Relaxed structures: RuCu5

One point defect at a time was put into RuCu5: Cu vacancy (next to 12 Cu); Ru vacancy; C interstitial. The perfect cell has 30 atoms. Its lattice was held, and the atoms relaxed.

RuCu5 (C2/m), relaxed in PBEsol:
{"group": "C2/m", "cell": {"a": 8.522, "b": 2.496, "c": 7.345, "beta": 115.44}, "sites": [["Cu", "2c", 0, 0, 0.5], ["Cu", "4i", 0.1659, 0.5, 0.8276], ["Cu", "4i", 0.1679, 0.5, 0.3387], ["Ru", "2a", 0, 0, 0]]}

RuCu5 (C2/m), relaxed in r2SCAN+D3(BJ):
{"group": "C2/m", "cell": {"a": 8.495, "b": 2.487, "c": 7.332, "beta": 115.45}, "sites": [["Cu", "2c", 0, 0, 0.5], ["Cu", "4i", 0.1659, 0.5, 0.8267], ["Cu", "4i", 0.168, 0.5, 0.3395], ["Ru", "2a", 0, 0, 0]]}

A neutral Cu vacancy (next to 12 Cu) in RuCu5 (C2/m), 30-atom cell, relaxed in r2SCAN:
{"group": "C2/m", "cell": {"a": 8.557, "b": 12.508, "c": 7.389, "beta": 115.48}, "sites": [["Cu", "4h", 0, 0.196, 0.5], ["Cu", "4h", 0, 0.3995, 0.5], ["Cu", "4i", 0.1667, 0.5, 0.828], ["Cu", "4i", 0.1683, 0.5, 0.3396], ["Cu", "8j", 0.1651, 0.2989, 0.8263], ["Cu", "8j", 0.1654, 0.0991, 0.8259], ["Cu", "8j", 0.1674, 0.0992, 0.3397], ["Cu", "8j", 0.1682, 0.3, 0.3398], ["Ru", "2a", 0, 0, 0], ["Ru", "4g", 0, 0.199, 0], ["Ru", "4g", 0, 0.3996, 0]]}

A neutral Cu vacancy (next to 12 Cu) in RuCu5 (C2/m), 30-atom cell, relaxed in PBEsol:
{"group": "C2/m", "cell": {"a": 8.522, "b": 12.479, "c": 7.345, "beta": 115.44}, "sites": [["Cu", "4h", 0, 0.1961, 0.5], ["Cu", "4h", 0, 0.3996, 0.5], ["Cu", "4i", 0.1667, 0.5, 0.8284], ["Cu", "4i", 0.1685, 0.5, 0.3393], ["Cu", "8j", 0.1652, 0.099, 0.826], ["Cu", "8j", 0.1653, 0.299, 0.8269], ["Cu", "8j", 0.1671, 0.0992, 0.3395], ["Cu", "8j", 0.1681, 0.3, 0.3394], ["Ru", "2a", 0, 0, 0], ["Ru", "4g", 0, 0.199, 0], ["Ru", "4g", 0, 0.3996, 0]]}

A neutral Cu vacancy (next to 12 Cu) in RuCu5 (C2/m), 30-atom cell, relaxed in r2SCAN+D3(BJ):
{"group": "C2/m", "cell": {"a": 8.495, "b": 12.436, "c": 7.332, "beta": 115.45}, "sites": [["Cu", "4h", 0, 0.1957, 0.5], ["Cu", "4h", 0, 0.3995, 0.5], ["Cu", "4i", 0.1667, 0.5, 0.8274], ["Cu", "4i", 0.1689, 0.5, 0.3401], ["Cu", "8j", 0.165, 0.0989, 0.8245], ["Cu", "8j", 0.1654, 0.2989, 0.8259], ["Cu", "8j", 0.1669, 0.099, 0.3405], ["Cu", "8j", 0.1681, 0.2999, 0.3402], ["Ru", "2a", 0, 0, 0], ["Ru", "4g", 0, 0.199, 0], ["Ru", "4g", 0, 0.3996, 0]]}

A neutral Ru vacancy in RuCu5 (C2/m), 30-atom cell, relaxed in r2SCAN:
{"group": "C2/m", "cell": {"a": 8.557, "b": 12.508, "c": 7.389, "beta": 115.48}, "sites": [["Cu", "2c", 0, 0, 0.5], ["Cu", "4h", 0, 0.1987, 0.5], ["Cu", "4h", 0, 0.4011, 0.5], ["Cu", "4i", 0.1688, 0.5, 0.3372], ["Cu", "4i", 0.1749, 0.5, 0.836], ["Cu", "8j", 0.1628, 0.0994, 0.8307], ["Cu", "8j", 0.1645, 0.0985, 0.3331], ["Cu", "8j", 0.1675, 0.3001, 0.3408], ["Cu", "8j", 0.168, 0.3009, 0.8262], ["Ru", "4g", 0, 0.1999, 0], ["Ru", "4g", 0, 0.3963, 0]]}

A neutral Ru vacancy in RuCu5 (C2/m), 30-atom cell, relaxed in PBEsol:
{"group": "C2/m", "cell": {"a": 8.522, "b": 12.479, "c": 7.345, "beta": 115.44}, "sites": [["Cu", "2c", 0, 0, 0.5], ["Cu", "4h", 0, 0.1988, 0.5], ["Cu", "4h", 0, 0.4011, 0.5], ["Cu", "4i", 0.1685, 0.5, 0.3367], ["Cu", "4i", 0.1749, 0.5, 0.8364], ["Cu", "8j", 0.1628, 0.0993, 0.8309], ["Cu", "8j", 0.1646, 0.0985, 0.333], ["Cu", "8j", 0.1675, 0.3, 0.3403], ["Cu", "8j", 0.1679, 0.3008, 0.8268], ["Ru", "4g", 0, 0.1995, 0], ["Ru", "4g", 0, 0.3962, 0]]}

A neutral Ru vacancy in RuCu5 (C2/m), 30-atom cell, relaxed in r2SCAN+D3(BJ):
{"group": "C2/m", "cell": {"a": 8.495, "b": 12.436, "c": 7.332, "beta": 115.45}, "sites": [["Cu", "2c", 0, 0, 0.5], ["Cu", "4h", 0, 0.1987, 0.5], ["Cu", "4h", 0, 0.4011, 0.5], ["Cu", "4i", 0.1684, 0.5, 0.3376], ["Cu", "4i", 0.1767, 0.5, 0.8366], ["Cu", "8j", 0.1627, 0.099, 0.8302], ["Cu", "8j", 0.1646, 0.0983, 0.3335], ["Cu", "8j", 0.1677, 0.3, 0.3409], ["Cu", "8j", 0.1677, 0.3007, 0.826], ["Ru", "4g", 0, 0.1984, 0], ["Ru", "4g", 0, 0.3965, 0]]}

A neutral C interstitial in RuCu5 (C2/m), 30-atom cell, relaxed in r2SCAN:
31
Lattice="2.5558 0 -6.9328 -4.2607 -6.2538 0.3909 -4.2607 6.2538 0.3909" pbc="T T T"
Ru -1.662 -3.684 -6.536
Ru -1.662 1.183 -6.536
C -4.832 -1.251 -5.745
Cu 0.686 -1.251 -5.615
Cu 0.705 1.266 -5.565
Cu -3.511 -2.542 -5.159
Cu -3.511 0.041 -5.159
Cu -3.556 2.487 -5.174
Cu -1.129 -2.491 -4.307
Cu -1.129 -0.011 -4.307
Cu -1.144 2.472 -4.304
Cu -5.464 -1.251 -3.875
Cu -5.404 1.28 -3.913
Cu 1.266 0.009 -3.467
Cu -2.968 -3.751 -3.053
Cu -2.983 -1.251 -3.061
Cu -2.968 1.25 -3.053
Cu -2.995 3.743 -3.076
Cu -0.591 -1.251 -2.228
Cu -0.54 1.269 -2.244
Cu -4.8 2.483 -1.853
Cu -4.829 -2.501 -1.84
Cu -4.829 -0.001 -1.84
Cu -2.419 -2.477 -0.964
Cu -2.419 -0.025 -0.964
Cu -2.357 2.444 -0.941
Cu -6.664 -1.251 -0.641
Cu -6.618 1.308 -0.55
Ru -0.083 0.136 -0.043
Ru -4.344 3.616 0.348
Ru -4.24 -1.251 0.38

A neutral C interstitial in RuCu5 (C2/m), 30-atom cell, relaxed in PBEsol:
31
Lattice="2.5412 0 -6.8917 -4.2433 -6.2397 0.386 -4.2433 6.2397 0.386" pbc="T T T"
Ru -1.659 -3.683 -6.5
Ru -1.659 1.187 -6.5
C -4.799 -1.248 -5.711
Cu 0.679 -1.248 -5.586
Cu 0.7 1.26 -5.538
Cu -3.543 2.483 -5.152
Cu -3.499 -2.541 -5.134
Cu -3.499 0.045 -5.134
Cu -1.126 -2.486 -4.287
Cu -1.126 -0.01 -4.287
Cu -1.141 2.47 -4.285
Cu -5.441 -1.248 -3.86
Cu -5.384 1.274 -3.899
Cu 1.258 0.009 -3.447
Cu -2.985 3.735 -3.061
Cu -2.957 -3.745 -3.036
Cu -2.973 -1.248 -3.046
Cu -2.957 1.249 -3.036
Cu -0.591 -1.248 -2.215
Cu -0.542 1.266 -2.229
Cu -4.811 -2.496 -1.83
Cu -4.811 0 -1.83
Cu -4.785 2.477 -1.843
Cu -2.413 -2.473 -0.954
Cu -2.413 -0.023 -0.954
Cu -2.351 2.444 -0.931
Cu -6.64 -1.248 -0.64
Cu -6.595 1.3 -0.545
Ru -0.081 0.126 -0.043
Ru -4.325 3.618 0.343
Ru -4.23 -1.248 0.375

A neutral C interstitial in RuCu5 (C2/m), 30-atom cell, relaxed in r2SCAN+D3(BJ):
31
Lattice="2.535 0 -6.8801 -4.2297 -6.218 0.3866 -4.2297 6.218 0.3866" pbc="T T T"
Ru -1.652 -3.665 -6.488
Ru -1.652 1.178 -6.488
C -4.785 -1.244 -5.704
Cu 0.677 -1.244 -5.571
Cu 0.697 1.256 -5.52
Cu -3.487 -2.534 -5.113
Cu -3.487 0.047 -5.113
Cu -3.533 2.475 -5.134
Cu -1.122 -2.477 -4.273
Cu -1.122 -0.011 -4.273
Cu -1.137 2.46 -4.272
Cu -5.367 1.271 -3.885
Cu -5.427 -1.244 -3.847
Cu 1.254 0.009 -3.441
Cu -2.975 3.721 -3.055
Cu -2.946 -3.732 -3.029
Cu -2.963 -1.244 -3.04
Cu -2.946 1.245 -3.029
Cu -0.587 -1.244 -2.214
Cu -0.537 1.261 -2.23
Cu -4.794 -2.488 -1.832
Cu -4.794 0 -1.832
Cu -4.767 2.469 -1.843
Cu -2.402 -2.463 -0.96
Cu -2.402 -0.024 -0.96
Cu -2.34 2.434 -0.935
Cu -6.616 -1.244 -0.646
Cu -6.57 1.297 -0.549
Ru -0.083 0.132 -0.043
Ru -4.313 3.599 0.343
Ru -4.215 -1.244 0.376
